Relaxed structures: Hf2W2N3

Biaxial strain was applied to Hf2W2N3 in the (010) plane. Positive strain is tensile. Indices refer to the conventional cell of the ordered crystal (Imm2). On the tetragonal axes of the simpler crystal in which Hf and W aren't told apart, (010) is of the type {100}. The atoms and the rest of the lattice relaxed, so that the only stress is the imposed one.

Hf2W2N3 (Imm2), relaxed in PBEsol (VASP):
{"group": "Imm2", "cell": {"a": 4.348, "b": 4.383, "c": 8.619}, "sites": [["Hf", "2a", 0, 0, 0.7508], ["Hf", "2b", 0, 0.5, 0.505], ["N", "2a", 0, 0, 0.4903], ["N", "2b", 0, 0.5, 0.2556], ["N", "2b", 0, 0.5, 0.7602], ["W", "2a", 0, 0, 0.2282], ["W", "2b", 0, 0.5, 0.01]]}

Hf2W2N3 (Imm2), -1% biaxial strain in the (010) plane, relaxed in r2SCAN (VASP):
{"group": "Imm2", "cell": {"a": 4.331, "b": 4.424, "c": 8.594}, "sites": [["Hf", "2a", 0, 0, 0.7527], ["Hf", "2b", 0, 0.5, 0.5055], ["N", "2a", 0, 0, 0.4899], ["N", "2b", 0, 0.5, 0.2579], ["N", "2b", 0, 0.5, 0.7603], ["W", "2a", 0, 0, 0.2229], ["W", "2b", 0, 0.5, 0.0107]]}

Hf2W2N3 (Imm2), -1% biaxial strain in the (010) plane, relaxed in PBEsol (VASP):
{"group": "Imm2", "cell": {"a": 4.305, "b": 4.402, "c": 8.533}, "sites": [["Hf", "2a", 0, 0, 0.7515], ["Hf", "2b", 0, 0.5, 0.505], ["N", "2a", 0, 0, 0.4902], ["N", "2b", 0, 0.5, 0.2555], ["N", "2b", 0, 0.5, 0.7599], ["W", "2a", 0, 0, 0.2285], ["W", "2b", 0, 0.5, 0.0093]]}

Hf2W2N3 (Imm2), -2% biaxial strain in the (010) plane, relaxed in r2SCAN (VASP):
{"group": "Imm2", "cell": {"a": 4.287, "b": 4.446, "c": 8.508}, "sites": [["Hf", "2a", 0, 0, 0.7534], ["Hf", "2b", 0, 0.5, 0.5056], ["N", "2a", 0, 0, 0.4899], ["N", "2b", 0, 0.5, 0.2577], ["N", "2b", 0, 0.5, 0.7602], ["W", "2a", 0, 0, 0.2232], ["W", "2b", 0, 0.5, 0.01]]}

Hf2W2N3 (Imm2), -2% biaxial strain in the (010) plane, relaxed in PBEsol (VASP):
{"group": "Imm2", "cell": {"a": 4.261, "b": 4.422, "c": 8.447}, "sites": [["Hf", "2a", 0, 0, 0.7522], ["Hf", "2b", 0, 0.5, 0.505], ["N", "2a", 0, 0, 0.4903], ["N", "2b", 0, 0.5, 0.2555], ["N", "2b", 0, 0.5, 0.7597], ["W", "2a", 0, 0, 0.2285], ["W", "2b", 0, 0.5, 0.0088]]}

Hf2W2N3 (Imm2), -3% biaxial strain in the (010) plane, relaxed in r2SCAN (VASP) (doubtful):
{"group": "Imm2", "cell": {"a": 4.243, "b": 4.468, "c": 8.421}, "sites": [["Hf", "2a", 0, 0, 0.7541], ["Hf", "2b", 0, 0.5, 0.5056], ["N", "2a", 0, 0, 0.4898], ["N", "2b", 0, 0.5, 0.2575], ["N", "2b", 0, 0.5, 0.7601], ["W", "2a", 0, 0, 0.2233], ["W", "2b", 0, 0.5, 0.0095]]}

Hf2W2N3 (Imm2), -3% biaxial strain in the (010) plane, relaxed in PBEsol (VASP):
{"group": "Imm2", "cell": {"a": 4.218, "b": 4.44, "c": 8.361}, "sites": [["Hf", "2a", 0, 0, 0.753], ["Hf", "2b", 0, 0.5, 0.5049], ["N", "2a", 0, 0, 0.4904], ["N", "2b", 0, 0.5, 0.2554], ["N", "2b", 0, 0.5, 0.7595], ["W", "2a", 0, 0, 0.2285], ["W", "2b", 0, 0.5, 0.0083]]}

Hf2W2N3 (Imm2), -3% biaxial strain in the (010) plane, other dimensions held, relaxed in r2SCAN (VASP):
{"group": "Imm2", "cell": {"a": 4.243, "b": 4.402, "c": 8.421}, "sites": [["Hf", "2a", 0, 0, 0.7543], ["Hf", "2b", 0, 0.5, 0.5055], ["N", "2a", 0, 0, 0.4897], ["N", "2b", 0, 0.5, 0.2574], ["N", "2b", 0, 0.5, 0.76], ["W", "2a", 0, 0, 0.2237], ["W", "2b", 0, 0.5, 0.0094]]}

Hf2W2N3 (Imm2), -3% biaxial strain in the (010) plane, other dimensions held, relaxed in PBEsol (VASP):
{"group": "Imm2", "cell": {"a": 4.218, "b": 4.383, "c": 8.361}, "sites": [["Hf", "2a", 0, 0, 0.7532], ["Hf", "2b", 0, 0.5, 0.5049], ["N", "2a", 0, 0, 0.4904], ["N", "2b", 0, 0.5, 0.2552], ["N", "2b", 0, 0.5, 0.7594], ["W", "2a", 0, 0, 0.2287], ["W", "2b", 0, 0.5, 0.0083]]}
